Relaxed structures: MgF2

One point defect at a time was put into MgF2: F vacancy (3-fold site); F vacancy (2-fold site); F interstitial. The perfect cell has 24 atoms. Its lattice was held, and the atoms relaxed.

A neutral F vacancy (3-fold site) in MgF2 (Imma), 24-atom cell, spin-polarized, relaxed in PBE (VASP):
{"group": "Fmm2", "cell": {"a": 7.81, "b": 12.776, "c": 17.916}, "sites": [["F", "4a", 0, 0, 0.956], ["F", "8b", 0.25, 0.25, 0.2064], ["F", "8c", 0, 0.1233, 0.6298], ["F", "8c", 0, 0.1247, 0.124], ["F", "8c", 0, 0.2495, 0.7939], ["F", "8d", 0.245, 0, 0.5413], ["F", "16e", 0.2467, 0.1244, 0.3741], ["Mg", "4a", 0, 0, 0.0683], ["Mg", "4a", 0, 0, 0.573], ["Mg", "8b", 0.25, 0.25, 0.3192], ["Mg", "8c", 0, 0.2488, 0.1811], ["Mg", "8d", 0.2496, 0, 0.9295]]}

A neutral F vacancy (2-fold site) in MgF2 (Imma), 24-atom cell, spin-polarized, relaxed in PBE (VASP):
{"group": "C2/m", "cell": {"a": 12.776, "b": 7.81, "c": 11.002, "beta": 125.49}, "sites": [["F", "2a", 0, 0, 0], ["F", "4f", 0.25, 0.25, 0.5], ["F", "4h", 0, 0.2476, 0.5], ["F", "4i", 0.2043, 0.5, 0.6652], ["F", "4i", 0.2083, 0, 0.6665], ["F", "4i", 0.243, 0.5, 0.9955], ["F", "8j", 0.1992, 0.2506, 0.1591], ["Mg", "4i", 0.1706, 0.5, 0.1049], ["Mg", "4i", 0.1804, 0, 0.1087], ["Mg", "8j", 0.1812, 0.2492, 0.6124]]}

A neutral F interstitial in MgF2 (Imma), 24-atom cell, spin-polarized, relaxed in PBE (VASP):
25
Lattice="-4.0641 -3.9049 4.9285 4.0641 -3.9049 -4.9285 6.9113 -3.9049 5.6992" pbc="T T T"
F 6.445 -5.798 -2.193
Mg 1.706 -3.844 -0.615
F 2.09 -5.798 -0.325
Mg 7.184 -5.798 -0.252
F 2.081 -1.893 -0.344
F 5.443 -5.798 0.487
F 3.252 -7.757 0.721
F 3.252 -3.839 0.721
Mg 3.63 -5.798 0.984
Mg 9.101 -7.749 1.347
F 3.361 -5.798 2.837
F 4.342 -9.703 2.94
F 8.869 -7.764 3.217
Mg -2.358 -3.847 4.314
Mg 3.101 -5.798 4.692
F 3.48 -7.757 4.953
F 3.48 -3.839 4.953
F 1.289 -5.798 5.195
F 6.824 -11.655 5.671
F 6.824 -7.75 5.671
Mg -0.455 -5.798 5.928
F 4.658 -9.703 6.009
F 4.65 -5.798 5.99
Mg 5.037 -7.752 6.275
F 4.805 -7.737 8.145
